Relaxed structures: TiSnS2Se2

In TiSnS2Se2, every Ti atom was replaced by Zr or Hf. Each began in the structure of TiSnS2Se2, and the atoms and the lattice relaxed within its symmetry.

TiSnS2Se2 (P-3m1), relaxed in HSE06+D3 (VASP):
{"group": "P-3m1", "cell": {"a": 3.607, "c": 24.548}, "sites": [["S", "2d", "1/3", "2/3", 0.1786], ["S", "2d", "1/3", "2/3", 0.4356], ["Se", "2d", "1/3", "2/3", 0.6906], ["Se", "2d", "1/3", "2/3", 0.935], ["Sn", "2c", 0, 0, 0.3757], ["Ti", "2c", 0, 0, 0.127]]}

ZrSnS2Se2 (P-3m1), relaxed in HSE06+D3 (VASP):
{"group": "P-3m1", "cell": {"a": 3.724, "c": 24.801}, "sites": [["S", "2d", "1/3", "2/3", 0.1851], ["S", "2d", "1/3", "2/3", 0.4368], ["Se", "2d", "1/3", "2/3", 0.6848], ["Se", "2d", "1/3", "2/3", 0.9357], ["Sn", "2c", 0, 0, 0.3791], ["Zr", "2c", 0, 0, 0.1293]]}

ZrSnS2Se2 (P-3m1), relaxed in rev-vdW-DF2 (VASP):
{"group": "P-3m1", "cell": {"a": 3.741, "c": 23.986}, "sites": [["S", "2d", "1/3", "2/3", 0.1875], ["S", "2d", "1/3", "2/3", 0.4414], ["Se", "2d", "1/3", "2/3", 0.688], ["Se", "2d", "1/3", "2/3", 0.9385], ["Sn", "2c", 0, 0, 0.38], ["Zr", "2c", 0, 0, 0.1296]]}

ZrSnS2Se2 (P-3m1), relaxed in r2SCAN+D3(BJ) (VASP):
{"group": "P-3m1", "cell": {"a": 3.735, "c": 24.174}, "sites": [["S", "2d", "1/3", "2/3", 0.1868], ["S", "2d", "1/3", "2/3", 0.4391], ["Se", "2d", "1/3", "2/3", 0.6866], ["Se", "2d", "1/3", "2/3", 0.9373], ["Sn", "2c", 0, 0, 0.3795], ["Zr", "2c", 0, 0, 0.1295]]}

HfSnS2Se2 (P-3m1), relaxed in HSE06+D3 (VASP):
{"group": "P-3m1", "cell": {"a": 3.703, "c": 24.878}, "sites": [["Hf", "2c", 0, 0, 0.1291], ["S", "2d", "1/3", "2/3", 0.1843], ["S", "2d", "1/3", "2/3", 0.4369], ["Se", "2d", "1/3", "2/3", 0.6849], ["Se", "2d", "1/3", "2/3", 0.9348], ["Sn", "2c", 0, 0, 0.3791]]}

HfSnS2Se2 (P-3m1), relaxed in rev-vdW-DF2 (VASP):
{"group": "P-3m1", "cell": {"a": 3.722, "c": 24.095}, "sites": [["Hf", "2c", 0, 0, 0.1293], ["S", "2d", "1/3", "2/3", 0.1865], ["S", "2d", "1/3", "2/3", 0.4413], ["Se", "2d", "1/3", "2/3", 0.688], ["Se", "2d", "1/3", "2/3", 0.9376], ["Sn", "2c", 0, 0, 0.3799]]}

HfSnS2Se2 (P-3m1), relaxed in r2SCAN+D3(BJ) (VASP):
{"group": "P-3m1", "cell": {"a": 3.711, "c": 24.284}, "sites": [["Hf", "2c", 0, 0, 0.1293], ["S", "2d", "1/3", "2/3", 0.1857], ["S", "2d", "1/3", "2/3", 0.4391], ["Se", "2d", "1/3", "2/3", 0.6868], ["Se", "2d", "1/3", "2/3", 0.9361], ["Sn", "2c", 0, 0, 0.3793]]}

ZrSnS2Se2 (P-3m1), held on the lattice of TiSnS2Se2, relaxed in HSE06+D3 (VASP):
{"group": "P-3m1", "cell": {"a": 3.607, "c": 24.555}, "sites": [["S", "2d", "1/3", "2/3", 0.1874], ["S", "2d", "1/3", "2/3", 0.4384], ["Se", "2d", "1/3", "2/3", 0.6875], ["Se", "2d", "1/3", "2/3", 0.9385], ["Sn", "2c", 0, 0, 0.3786], ["Zr", "2c", 0, 0, 0.1289]]}

ZrSnS2Se2 (P-3m1), held on the lattice of TiSnS2Se2, relaxed in rev-vdW-DF2 (VASP):
{"group": "P-3m1", "cell": {"a": 3.633, "c": 23.719}, "sites": [["S", "2d", "1/3", "2/3", 0.1902], ["S", "2d", "1/3", "2/3", 0.4427], ["Se", "2d", "1/3", "2/3", 0.6905], ["Se", "2d", "1/3", "2/3", 0.941], ["Sn", "2c", 0, 0, 0.3794], ["Zr", "2c", 0, 0, 0.1295]]}

ZrSnS2Se2 (P-3m1), held on the lattice of TiSnS2Se2, relaxed in r2SCAN+D3(BJ) (VASP):
{"group": "P-3m1", "cell": {"a": 3.622, "c": 23.899}, "sites": [["S", "2d", "1/3", "2/3", 0.1896], ["S", "2d", "1/3", "2/3", 0.4408], ["Se", "2d", "1/3", "2/3", 0.6889], ["Se", "2d", "1/3", "2/3", 0.9396], ["Sn", "2c", 0, 0, 0.3792], ["Zr", "2c", 0, 0, 0.1296]]}
